Tetragonal YbMnIn5 from first principles

This crystal was derived from YbCoIn5 (P4/mmm) by replacing Co by Fe, then replacing Fe by Mn.

Method
r2SCAN: meta-GGA DFT (VASP), gave the structure
HSE06: hybrid DFT (VASP), at the r2SCAN geometry

Computing times, on virtual CPUs of a shared Intel Xeon server
Method | k-points | One run
r2SCAN (VASP) | 9×9×5 | 2.6 min on 8 CPUs
r2SCAN+SOC (VASP) | 9×9×5 | 6.7 min on 16 CPUs
v2-sregTM (VASP) | 9×9×5 | 4.3 min on 4 CPUs
LAK (VASP) | 9×9×5 | 3.4 min on 16 CPUs
HSE06 (VASP) | 8×8×4 | 75 min on 16 CPUs
One run is the wall time to compute the 7-atom cell from scratch, at fixed geometry with those k-points, plus any analysis of its bands, orbitals and charges, which differs between methods. HSE06 (VASP) takes its exact exchange from every second k-point along each axis.

The formation energy's elemental references include antiferromagnetic fcc Mn. r2SCAN: The 4f electrons are frozen in the core as in Yb2+, so there are no 4f levels or moments. HSE06: The 4f electrons are frozen in the core as in Yb2+, so there are no 4f levels or moments. r2SCAN (VASP): With the Yb_2 pseudopotential, volumes can be far from those in all-electron runs with the same functional: YbO's is 5% smaller and YbF2's over 10% smaller, while YbS's is 4% larger. HSE06 tends to make a metal's bands too wide and its moments too large, so a GGA is often nearer to measurement. The density of states is a broadened average over interpolated bands, and can be 20% or more from the value at the Fermi level itself. The spins were started parallel, and another order may lie lower.

Structure
The crystal is tetragonal (P4/mmm). Its primitive cell in POSCAR format:
YbMnIn5
1.0
4.7027 0 0
0 4.7027 0
0 0 7.5291
Mn In Yb
1 5 1
Direct
0 0 0.5
0.5 0.5 0
0 0.5 0.2935
0 0.5 0.7065
0.5 0 0.2935
0.5 0 0.7065
0 0 0

Properties
Method | Formation energy (eV/atom) | Spin moment per atom (μB) | Volume per atom (Å³) | Density of states at E_F (states/eV per atom)
r2SCAN | −0.320 | 0.50 | 23.79 | 0.39
HSE06 | n/a | 0.53 | n/a | 0.32

It has no band gap in r2SCAN, and the states at the Fermi level are mainly In p and Mn d. It has none in HSE06 either. In ABINIT, PBEsol gives a density of states at E_F of 0.60 states/eV per atom (while in VASP it gives 0.48 states/eV per atom). All-electron WC+SOC in the program Elk disagrees on the density of states at E_F, giving 0.89 states/eV per atom. The machine-learned potential MACE-MPA-0 disagrees on the formation energy, giving −0.165 eV/atom. r2SCAN-L in the program VASP has no result, as it failed a test of convergence.

Stability
At 0 K, the machine-learned potential MACE-MPA-0 finds no imaginary vibration in a supercell of 56 atoms.